Relaxed structures: SbGa2P2As

Biaxial strain was applied to SbGa2P2As in the (100) plane. Positive strain is tensile. Indices refer to the conventional cell of the ordered crystal (Imm2). The atoms and the rest of the lattice relaxed, so that the only stress is the imposed one.

SbGa2P2As (Imm2), -1% biaxial strain in the (100) plane, relaxed in PBE (VASP):
{"group": "Imm2", "cell": {"a": 3.937, "b": 13.968, "c": 5.117}, "sites": [["As", "2a", 0, 0, 0.7992], ["Ga", "4d", 0, 0.1732, 0.9994], ["P", "4d", 0, 0.3164, 0.7589], ["Sb", "2b", 0, 0.5, 0.9342]]}

SbGa2P2As (Imm2), -2% biaxial strain in the (100) plane, relaxed in PBE (VASP):
{"group": "Imm2", "cell": {"a": 3.96, "b": 13.827, "c": 5.065}, "sites": [["As", "2a", 0, 0, 0.2014], ["Ga", "4d", 0, 0.1724, 0.9993], ["P", "4d", 0, 0.3159, 0.2416], ["Sb", "2b", 0, 0.5, 0.0667]]}

SbGa2P2As (Imm2), -3% biaxial strain in the (100) plane, relaxed in PBE (VASP):
{"group": "Imm2", "cell": {"a": 3.989, "b": 13.686, "c": 5.014}, "sites": [["As", "2a", 0, 0, 0.2024], ["Ga", "4d", 0, 0.1717, 0.9977], ["P", "4d", 0, 0.3155, 0.2425], ["Sb", "2b", 0, 0.5, 0.0671]]}

SbGa2P2As (Imm2), -3% biaxial strain in the (100) plane, other dimensions held, relaxed in PBE (VASP):
{"group": "Imm2", "cell": {"a": 3.919, "b": 13.686, "c": 5.014}, "sites": [["As", "2a", 0, 0, 0.2025], ["Ga", "4d", 0, 0.171, 0.9988], ["P", "4d", 0, 0.3156, 0.239], ["Sb", "2b", 0, 0.5, 0.0718]]}
